Relaxed structures: Y2V2O7

Biaxial strain was applied to Y2V2O7 in the (111) plane. Positive strain is tensile. The atoms and the rest of the lattice relaxed, so that the only stress is the imposed one.

Y2V2O7 (Fd-3m), spin-polarized, relaxed in r2SCAN (VASP):
{"group": "Fd-3m", "origin": 2, "cell": {"a": 10.001}, "sites": [["O", "8a", 0.125, 0.125, 0.125], ["O", "48f", 0.0769, 0.375, 0.875], ["V", "16d", 0, 0, 0.5], ["Y", "16c", 0, 0, 0]]}

Y2V2O7 (Fd-3m), spin-polarized, relaxed in PBEsol (Quantum ESPRESSO):
{"group": "Fd-3m", "origin": 2, "cell": {"a": 9.948}, "sites": [["O", "8b", 0.125, 0.125, 0.625], ["O", "48f", 0.0776, 0.375, 0.375], ["V", "16c", 0, 0, 0], ["Y", "16d", 0, 0, 0.5]]}

Y2V2O7 (Fd-3m), +0.75% biaxial strain in the (111) plane, spin-polarized, relaxed in r2SCAN (VASP):
{"group": "R-3m", "cell": {"a": 7.125, "c": 17.259}, "sites": [["O", "6c", 0, 0, 0.1263], ["O", "18h", 0.0601, 0.53, 0.3611], ["O", "18h", 0.0666, 0.5333, 0.1092], ["V", "3b", 0, 0, 0.5], ["V", "9e", 0, 0.5, 0], ["Y", "3a", 0, 0, 0], ["Y", "9d", 0, 0.5, 0.5]]}

Y2V2O7 (Fd-3m), +0.75% biaxial strain in the (111) plane, spin-polarized, relaxed in PBEsol (Quantum ESPRESSO):
{"group": "R-3m", "cell": {"a": 7.087, "c": 17.113}, "sites": [["O", "6c", 0, 0, 0.1259], ["O", "18h", 0.0633, 0.5317, 0.3593], ["O", "18h", 0.0637, 0.5319, 0.1091], ["V", "3b", 0, 0, 0.5], ["V", "9e", 0, 0.5, 0], ["Y", "3a", 0, 0, 0], ["Y", "9d", 0, 0.5, 0.5]]}

Y2V2O7 (Fd-3m), +1.5% biaxial strain in the (111) plane, spin-polarized, relaxed in r2SCAN (VASP):
{"group": "R-3m", "cell": {"a": 7.178, "c": 17.137}, "sites": [["O", "6c", 0, 0, 0.1273], ["O", "18h", 0.0598, 0.5299, 0.3612], ["O", "18h", 0.0674, 0.5337, 0.1091], ["V", "3b", 0, 0, 0.5], ["V", "9e", 0, 0.5, 0], ["Y", "3a", 0, 0, 0], ["Y", "9d", 0, 0.5, 0.5]]}

Y2V2O7 (Fd-3m), +1.5% biaxial strain in the (111) plane, spin-polarized, relaxed in PBEsol (Quantum ESPRESSO):
{"group": "R-3m", "cell": {"a": 7.139, "c": 17.003}, "sites": [["O", "6c", 0, 0, 0.1268], ["O", "18h", 0.0635, 0.5317, 0.3593], ["O", "18h", 0.0644, 0.5322, 0.1091], ["V", "3b", 0, 0, 0.5], ["V", "9e", 0, 0.5, 0], ["Y", "3a", 0, 0, 0], ["Y", "9d", 0, 0.5, 0.5]]}

Y2V2O7 (Fd-3m), +2.25% biaxial strain in the (111) plane, spin-polarized, relaxed in r2SCAN (VASP):
{"group": "R-3m", "cell": {"a": 7.231, "c": 17.02}, "sites": [["O", "6c", 0, 0, 0.1282], ["O", "18h", 0.0595, 0.5298, 0.3613], ["O", "18h", 0.0682, 0.5341, 0.1089], ["V", "3b", 0, 0, 0.5], ["V", "9e", 0, 0.5, 0], ["Y", "3a", 0, 0, 0], ["Y", "9d", 0, 0.5, 0.5]]}

Y2V2O7 (Fd-3m), +2.25% biaxial strain in the (111) plane, spin-polarized, relaxed in PBEsol (Quantum ESPRESSO):
{"group": "R-3m", "cell": {"a": 7.192, "c": 16.899}, "sites": [["O", "6c", 0, 0, 0.1276], ["O", "18h", 0.0635, 0.5318, 0.3594], ["O", "18h", 0.0649, 0.5325, 0.1091], ["V", "3b", 0, 0, 0.5], ["V", "9e", 0, 0.5, 0], ["Y", "3a", 0, 0, 0], ["Y", "9d", 0, 0.5, 0.5]]}

Y2V2O7 (Fd-3m), +2.25% biaxial strain in the (111) plane, other dimensions held, spin-polarized, relaxed in r2SCAN (VASP):
{"group": "R-3m", "cell": {"a": 7.231, "c": 17.323}, "sites": [["O", "6c", 0, 0, 0.1266], ["O", "18h", 0.0606, 0.5303, 0.3602], ["O", "18h", 0.0632, 0.5316, 0.1094], ["V", "3b", 0, 0, 0.5], ["V", "9e", 0, 0.5, 0], ["Y", "3a", 0, 0, 0], ["Y", "9d", 0, 0.5, 0.5]]}

Y2V2O7 (Fd-3m), +2.25% biaxial strain in the (111) plane, other dimensions held, spin-polarized, relaxed in PBEsol (Quantum ESPRESSO):
{"group": "R-3m", "cell": {"a": 7.192, "c": 17.229}, "sites": [["O", "6c", 0, 0, 0.1264], ["O", "18h", 0.0641, 0.5321, 0.3595], ["O", "18h", 0.0659, 0.5329, 0.1086], ["V", "3b", 0, 0, 0.5], ["V", "9e", 0, 0.5, 0], ["Y", "3a", 0, 0, 0], ["Y", "9d", 0, 0.5, 0.5]]}
